Relaxed structures: InGa2BP4

The amount of Zn in InGa2BP4 was varied, by putting it in place of one Ga atom (site 2 of 2) in cells of 32 and 16 atoms. In each cell the atoms and the lattice relaxed.

InGa2BP4 (Pmm2), relaxed in r2SCAN (VASP):
{"group": "Pmm2", "cell": {"a": 3.726, "b": 3.727, "c": 11.008}, "sites": [["B", "1d", 0.5, 0.5, 0.7607], ["Ga", "1a", 0, 0, 0.9851], ["Ga", "1d", 0.5, 0.5, 0.2394], ["In", "1a", 0, 0, 0.5148], ["P", "1b", 0, 0.5, 0.1119], ["P", "1b", 0, 0.5, 0.6663], ["P", "1c", 0.5, 0, 0.3651], ["P", "1c", 0.5, 0, 0.8567]]}

InGa2BP4 (Pmm2), relaxed in PBEsol (VASP):
{"group": "Pmm2", "cell": {"a": 3.71, "b": 3.71, "c": 10.967}, "sites": [["B", "1d", 0.5, 0.5, 0.2395], ["Ga", "1a", 0, 0, 0.0157], ["Ga", "1d", 0.5, 0.5, 0.7605], ["In", "1a", 0, 0, 0.4844], ["P", "1b", 0, 0.5, 0.1448], ["P", "1b", 0, 0.5, 0.6343], ["P", "1c", 0.5, 0, 0.3324], ["P", "1c", 0.5, 0, 0.8884]]}

InGa2BP4 (Pmm2), relaxed in LDA (CP2K):
{"group": "Pmm2", "cell": {"a": 3.689, "b": 3.689, "c": 10.899}, "sites": [["B", "1d", 0.5, 0.5, 0.7605], ["Ga", "1a", 0, 0, 0.9845], ["Ga", "1d", 0.5, 0.5, 0.2395], ["In", "1a", 0, 0, 0.5155], ["P", "1b", 0, 0.5, 0.1117], ["P", "1b", 0, 0.5, 0.6674], ["P", "1c", 0.5, 0, 0.3656], ["P", "1c", 0.5, 0, 0.8554]]}

Zn substituting for Ga (site 2 of 2) in InGa2BP4 (Pmm2), 12.5% Zn, relaxed in r2SCAN (VASP):
{"group": "Fmm2", "cell": {"a": 7.388, "b": 14.856, "c": 22.181}, "sites": [["B", "4a", 0, 0, 0.4948], ["B", "4a", 0, 0, 0.9946], ["B", "8c", 0, 0.2498, 0.4945], ["Ga", "4a", 0, 0, 0.2569], ["Ga", "8c", 0, 0.2492, 0.7545], ["Ga", "16e", 0.2491, 0.1243, 0.3819], ["In", "16e", 0.2486, 0.1257, 0.6179], ["P", "8b", 0.25, 0.25, 0.0413], ["P", "8b", 0.25, 0.25, 0.319], ["P", "8c", 0, 0.1241, 0.1932], ["P", "8c", 0, 0.1242, 0.6926], ["P", "8c", 0, 0.1253, 0.9466], ["P", "8c", 0, 0.1255, 0.4469], ["P", "8d", 0.2469, 0, 0.8196], ["P", "8d", 0.2496, 0, 0.0418], ["Zn", "4a", 0, 0, 0.7547]]}

Zn substituting for Ga (site 2 of 2) in InGa2BP4 (Pmm2), 12.5% Zn, relaxed in PBEsol (VASP):
{"group": "Fmm2", "cell": {"a": 7.351, "b": 14.774, "c": 22.119}, "sites": [["B", "4a", 0, 0, 0.0051], ["B", "4a", 0, 0, 0.5054], ["B", "8c", 0, 0.2498, 0.0054], ["Ga", "4a", 0, 0, 0.2429], ["Ga", "8c", 0, 0.2491, 0.7457], ["Ga", "16e", 0.249, 0.1243, 0.1177], ["In", "16e", 0.2486, 0.1257, 0.8825], ["P", "8b", 0.25, 0.25, 0.1809], ["P", "8b", 0.25, 0.25, 0.4593], ["P", "8c", 0, 0.1236, 0.8076], ["P", "8c", 0, 0.1239, 0.3071], ["P", "8c", 0, 0.1253, 0.5527], ["P", "8c", 0, 0.1254, 0.0523], ["P", "8d", 0.2462, 0, 0.6804], ["P", "8d", 0.2495, 0, 0.4588], ["Zn", "4a", 0, 0, 0.745]]}

Zn substituting for Ga (site 2 of 2) in InGa2BP4 (Pmm2), 12.5% Zn, relaxed in LDA (CP2K):
{"group": "Fmm2", "cell": {"a": 7.294, "b": 14.714, "c": 21.987}, "sites": [["B", "4a", 0, 0, 0.0051], ["B", "4a", 0, 0, 0.5054], ["B", "8c", 0, 0.2498, 0.0054], ["Ga", "4a", 0, 0, 0.2431], ["Ga", "8c", 0, 0.2491, 0.7458], ["Ga", "16e", 0.249, 0.1243, 0.1178], ["In", "16e", 0.2484, 0.1257, 0.8827], ["P", "8b", 0.25, 0.25, 0.1808], ["P", "8b", 0.25, 0.25, 0.4592], ["P", "8c", 0, 0.1233, 0.8072], ["P", "8c", 0, 0.124, 0.307], ["P", "8c", 0, 0.1253, 0.5528], ["P", "8c", 0, 0.1255, 0.0524], ["P", "8d", 0.2459, 0, 0.6804], ["P", "8d", 0.2496, 0, 0.4587], ["Zn", "4a", 0, 0, 0.745]]}

Zn substituting for Ga (site 2 of 2) in InGa2BP4 (Pmm2), 25% Zn, relaxed in r2SCAN (VASP):
16
Lattice="-3.6707 3.6968 0 3.6707 3.6968 0 0 -3.6968 -11.1626" pbc="T T T"
P 0.007 -1.848 -9.927
P -0.007 1.848 -9.927
Zn -1.835 1.848 -8.503
Ga 1.835 1.848 -8.483
P -1.835 0.017 -7.098
P 1.835 -0.017 -7.098
In 0 0 -5.425
In 0 3.697 -5.425
P -0.006 1.848 -3.71
P 0.006 5.545 -3.71
B -1.835 1.848 -2.662
B 1.835 1.848 -2.669
P -1.835 3.705 -1.602
P 1.835 3.688 -1.602
Ga 0 0 -0.149
Ga 0 3.697 -0.149

Zn substituting for Ga (site 2 of 2) in InGa2BP4 (Pmm2), 25% Zn, relaxed in PBEsol (VASP):
16
Lattice="-3.6495 3.6777 0 3.6495 3.6777 0 0 -3.6777 -11.1339" pbc="T T T"
P 0.011 -1.839 -9.901
P -0.011 1.839 -9.901
Zn -1.825 1.839 -8.481
Ga 1.825 1.839 -8.46
P -1.825 0.023 -7.079
P 1.825 -0.023 -7.079
In 0 0 -5.402
In 0 3.678 -5.402
P -0.006 1.839 -3.688
P 0.006 5.517 -3.688
B -1.825 1.839 -2.656
B 1.825 1.839 -2.664
P -1.825 3.686 -1.612
P 1.825 3.67 -1.612
Ga 0 0 -0.155
Ga 0 3.678 -0.155

Zn substituting for Ga (site 2 of 2) in InGa2BP4 (Pmm2), 25% Zn, relaxed in LDA (CP2K):
16
Lattice="-3.6284 3.6569 0 3.6284 3.6569 0 0 -3.6569 -11.0608" pbc="T T T"
P 0.013 -1.828 -9.833
P -0.013 1.828 -9.833
Zn -1.814 1.828 -8.427
Ga 1.814 1.828 -8.403
P -1.814 0.025 -7.036
P 1.814 -0.025 -7.036
In 0 0 -5.368
In 0 3.657 -5.368
P -0.005 1.828 -3.667
P 0.005 5.485 -3.667
B -1.814 1.828 -2.639
B 1.814 1.828 -2.647
P 1.814 3.649 -1.599
P -1.814 3.664 -1.599
Ga 0 0 -0.153
Ga 0 3.657 -0.153
